Crystal record: Y3Rh2Ag (P4/mmm)

The starting structure is a calculated one from the Open Quantum Materials Database.

How was it computed?
Structure relaxed by r2SCAN in the program VASP. Also run on that structure: the hybrid HSE06 (VASP). Relaxed separately: PBEsol (Quantum ESPRESSO) and the machine-learned potential MACE-MPA-0.

Computing times, on virtual CPUs of a shared Intel Xeon server
Method | k-points | One run
r2SCAN (VASP) | 12×12×4 | not given
PBEsol (Quantum ESPRESSO) | 12×12×4 | 2.5 min on 8 CPUs
TM (VASP) | 12×12×4 | not given
MVS (VASP) | 12×12×4 | not given
HSE06 (VASP) | 12×12×4 | not given
MACE-MPA-0 | n/a | under 1 s on 1 CPU
PBEsol+DMFT (w2dynamics) | 10×10×4 | not given
One run is the wall time to compute the 6-atom cell from scratch, at fixed geometry with those k-points, plus any analysis of its bands, orbitals and charges, which differs between methods. HSE06 (VASP) takes its exact exchange from every second k-point along each axis. DMFT's k-points and times are for primitive cells, which can have fewer atoms, and one run covers its bands and all the iterations of its loop.

HSE06 tends to make a metal's bands too wide and its moments too large, so a GGA is often nearer to measurement. The density of states is a broadened average over interpolated bands, and can be 20% or more from the value at the Fermi level itself.

What does the calculation predict?
Property | Method and value
Formation energy (eV/atom) | r2SCAN gives −0.724, PBEsol gives −0.663, MACE-MPA-0 gives −0.689
Volume per atom (Å³) | r2SCAN gives 21.25, PBEsol gives 20.57, MACE-MPA-0 gives 21.77
Bulk modulus (GPa) | MACE-MPA-0 gives 81
Density of states at E_F (states/eV per atom) | r2SCAN gives 0.58, HSE06 gives 0.43, PBEsol gives 0.61
Highest phonon at Γ (cm⁻¹) | MACE-MPA-0 gives 163

It has no band gap in r2SCAN, and the states at the Fermi level are mainly Rh d and Y d. It has none in HSE06 either. Dynamical mean-field theory (PBEsol+DMFT in w2dynamics; U = 4.5 eV and J = 0.67 eV on Rh d) describes the paramagnet at 600 K. Such results depend on U and J. The paramagnet is a Fermi liquid. It has a mass enhancement of 1.1 and no large unscreened d moment.

What is known of its stability?
At 0 K, PBEsol in the program VASP finds no imaginary vibration at the zone centre.

Where are the atoms?
The crystal is tetragonal (P4/mmm). Its primitive cell in extended XYZ format, in Å:
6
Lattice="3.4481 0 0 0 3.4481 0 0 0 10.7229" pbc="T T T"
Y 0 0 0
Y 0 0 3.386
Y 0 0 7.337
Rh 1.724 1.724 1.729
Rh 1.724 1.724 8.994
Ag 1.724 1.724 5.361